BaSr2Si6 (R-3)

This crystal was derived from BaSi2 (P-3m1) by replacing 66.7% of the Ba by Sr in an ordered pattern.

Method
r2SCAN: meta-GGA DFT (VASP), gave the structure
PBEsol: plane-wave DFT (VASP), relaxed for itself

Computing times, on virtual CPUs of a shared Intel Xeon server
Method | k-points | One run
r2SCAN (VASP) | 5×5×5 | 4.7 min on 1 CPU
PBEsol (VASP) | 5×5×5 | 1.7 min on 1 CPU
One run is the wall time to compute the 9-atom cell from scratch, at fixed geometry with those k-points, plus any analysis of its bands, orbitals and charges, which differs between methods.

The thermal expansion is from quasi-harmonic theory to first order, for the perfect crystal. Against 74 measured crystals, r2SCAN's mean coefficient was typically 10% off, and one time in ten 30% or more. PBEsol's was no worse, at 9% and 21%. The phonons were computed in supercells, with k-meshes of their own and a smearing of 0.3 eV. The learned potential's expansion is only a rough guide: typically 10% off PBEsol's, and at times a third or more. A metal's electrons add a small part, which the learned potential leaves out. The heat capacity is that of harmonic phonons and any free electrons at the static lattice, with the work of expansion. Against 65 measured crystals, the heat capacity in r2SCAN or PBEsol was typically 1.5% off, and one time in ten 5% or more.

Structure
The crystal is trigonal (R-3). Its primitive cell in extended XYZ format, in Å:
9
Lattice="4.0013 0 5.2417 -2.0006 3.4652 5.2417 -2.0006 -3.4652 5.2417" pbc="T T T"
Si -1.959 -1.158 7.481
Si -0.024 2.276 7.481
Si 1.983 -1.117 7.481
Si 0.018 -2.348 8.244
Si 2.024 1.19 8.244
Si -2.042 1.158 8.244
Sr 0 0 0.02
Sr 0 0 5.222
Ba 0 0 10.483

Properties
Method | Formation energy (eV/atom) | Volume per atom (Å³) | Mean linear thermal expansion coefficient at 300 K (10⁻⁶/K) | Heat capacity at constant pressure at 300 K (J/(K·mol of atoms))
r2SCAN | −0.413 | 24.23 | 10.4 | 22.9
PBEsol | −0.417 | 23.38 | 11.1 | 23.0

It has no band gap in r2SCAN, and the states at the Fermi level are mainly Si p and Sr d.

Stability
At 0 K, r2SCAN finds no imaginary vibration at the zone centre. Its r2SCAN energy of mixing from BaSi2 and SrSi2 in the P-3m1 structure is +6 meV/atom.